Crystal record: Mn2CoPt (P4/mmm)

This crystal was modelled from Mn2CoNi (P4/mmm; itself made from NiAl by substitution) by replacing Ni by Pt.

The geometry is from r2SCAN (VASP, 500 eV cutoff) under symmetry constraints. Values from PBEsol (VASP) and the machine-learned potential SevenNet-l3i5 follow a separate relaxation.

Computing times, on virtual CPUs of a shared Intel Xeon server
Method | k-points | One run
r2SCAN (VASP) | 12×12×6 | not given
r2SCAN (GPAW) | 12×12×6 | 3 min on 8 CPUs
PBEsol (VASP) | 12×12×6 | not given
TPSS (VASP) | 12×12×6 | not given
SevenNet-l3i5 | n/a | under 1 s on 1 CPU
One run is the wall time to compute the 4-atom cell from scratch, at fixed geometry with those k-points, plus any analysis of its bands, orbitals and charges, which differs between methods.

The formation energy's elemental references include antiferromagnetic fcc Mn. The density of states is a broadened average over interpolated bands, and can be 20% or more from the value at the Fermi level itself. Bulk Mn2CoPt was computed with parallel spins. At its relaxed geometry under PBEsol, the lower of two antiparallel starts ends about 30 meV per magnetic atom higher, and no other order was tried.

Formation energy (eV/atom): r2SCAN gives −0.455, PBEsol gives −0.096, SevenNet-l3i5 gives −0.224
Spin moment per atom (μB): r2SCAN gives 2.28, PBEsol gives 2.24
Volume per atom (Å³): r2SCAN gives 13.33, PBEsol gives 12.86, SevenNet-l3i5 gives 13.66
Bulk modulus (GPa): SevenNet-l3i5 gives 178
Density of states at E_F (states/eV per atom): r2SCAN gives 0.45, PBEsol gives 0.55

It has no band gap in r2SCAN, and the states at the Fermi level are mainly Mn d and Co d. LDA in the program GPAW has no result, as it relaxes the crystal to another structure.

At 0 K, PBEsol finds no imaginary vibration at the zone centre, though SevenNet-l3i5 finds it unstable, with imaginary vibration in a supercell of 16 atoms (down to 131i cm⁻¹).

The crystal is tetragonal (P4/mmm). Its primitive cell in JSON:
{"lattice_angstrom": [[2.955, 0.0, 0.0], [0.0, 2.955, 0.0], [0.0, 0.0, 6.1085]], "species": ["Mn", "Mn", "Co", "Pt"], "fractional": [[0.5, 0.5, 0.273], [0.5, 0.5, 0.727], [0.0, 0.0, 0.5], [0.0, 0.0, 0.0]]}